Relaxed structures: Pb3SeSI2

In Pb3SeSI2, every S atom was replaced by O or Te. Each began in the structure of Pb3SeSI2, and the atoms and the lattice relaxed within its symmetry.

Pb3SeSI2 (Cm), relaxed in HSE06 (VASP):
{"group": "Cm", "cell": {"a": 14.29, "b": 4.35, "c": 8.447, "beta": 99.53}, "sites": [["I", "2a", 0.1244, 0, 0.3612], ["I", "2a", 0.3829, 0.5, 0.643], ["Pb", "2a", 0.2413, 0, 0.784], ["Pb", "2a", 0.2632, 0.5, 0.2134], ["Pb", "2a", 0.4957, 0.5, 0.0055], ["S", "2a", 0.3619, 0, 0.0711], ["Se", "2a", 0.1305, 0.5, 0.9217]]}

Pb3SeSI2 (Cm), relaxed in PBEsol (VASP):
{"group": "Cm", "cell": {"a": 14.129, "b": 4.286, "c": 8.078, "beta": 98.77}, "sites": [["I", "2a", 0.1203, 0, 0.374], ["I", "2a", 0.3866, 0.5, 0.629], ["Pb", "2a", 0.2437, 0, 0.7781], ["Pb", "2a", 0.2612, 0.5, 0.2197], ["Pb", "2a", 0.4954, 0.5, 0.0065], ["S", "2a", 0.3645, 0, 0.082], ["Se", "2a", 0.1284, 0.5, 0.9108]]}

Pb3SeSI2 (Cm), relaxed in r2SCAN (VASP):
{"group": "Cm", "cell": {"a": 14.277, "b": 4.35, "c": 8.334, "beta": 99.1}, "sites": [["I", "2a", 0.1213, 0, 0.3671], ["I", "2a", 0.3854, 0.5, 0.6365], ["Pb", "2a", 0.2422, 0, 0.7813], ["Pb", "2a", 0.2625, 0.5, 0.2163], ["Pb", "2a", 0.4956, 0.5, 0.0057], ["S", "2a", 0.3627, 0, 0.0753], ["Se", "2a", 0.1302, 0.5, 0.9178]]}

Pb3SeOI2 (Cm), unstable to distortion according to a learned potential, relaxed in PBEsol (VASP):
{"group": "Cm", "cell": {"a": 13.54, "b": 4.071, "c": 8.1, "beta": 98.38}, "sites": [["I", "2a", 0.1331, 0, 0.3728], ["I", "2a", 0.3983, 0.5, 0.637], ["O", "2a", 0.3407, 0, 0.0522], ["Pb", "2a", 0.2508, 0, 0.795], ["Pb", "2a", 0.2764, 0.5, 0.1963], ["Pb", "2a", 0.4849, 0.5, 0.0257], ["Se", "2a", 0.1158, 0.5, 0.9211]]}

Pb3SeOI2 (Cm), unstable to distortion according to a learned potential, relaxed in r2SCAN (VASP):
{"group": "Cm", "cell": {"a": 13.929, "b": 4.137, "c": 8.333, "beta": 98.08}, "sites": [["I", "2a", 0.1344, 0, 0.3681], ["I", "2a", 0.3965, 0.5, 0.6503], ["O", "2a", 0.3288, 0, 0.0465], ["Pb", "2a", 0.2516, 0, 0.7949], ["Pb", "2a", 0.2779, 0.5, 0.1841], ["Pb", "2a", 0.4951, 0.5, 0.0299], ["Se", "2a", 0.1158, 0.5, 0.9262]]}

Pb3TeSeI2 (Cm), relaxed in PBEsol (VASP):
{"group": "Cm", "cell": {"a": 14.723, "b": 4.447, "c": 7.929, "beta": 98.89}, "sites": [["I", "2a", 0.1137, 0, 0.3736], ["I", "2a", 0.3769, 0.5, 0.6223], ["Pb", "2a", 0.006, 0, 0.9871], ["Pb", "2a", 0.2457, 0, 0.7769], ["Pb", "2a", 0.2461, 0.5, 0.2259], ["Se", "2a", 0.1327, 0.5, 0.8954], ["Te", "2a", 0.3789, 0, 0.1189]]}

Pb3TeSeI2 (Cm), relaxed in r2SCAN (VASP):
{"group": "Cm", "cell": {"a": 14.943, "b": 4.514, "c": 8.161, "beta": 99.04}, "sites": [["I", "2a", 0.1151, 0, 0.3668], ["I", "2a", 0.376, 0.5, 0.6284], ["Pb", "2a", 0.0058, 0, 0.988], ["Pb", "2a", 0.244, 0, 0.7791], ["Pb", "2a", 0.2476, 0.5, 0.2243], ["Se", "2a", 0.1346, 0.5, 0.9033], ["Te", "2a", 0.3769, 0, 0.1101]]}
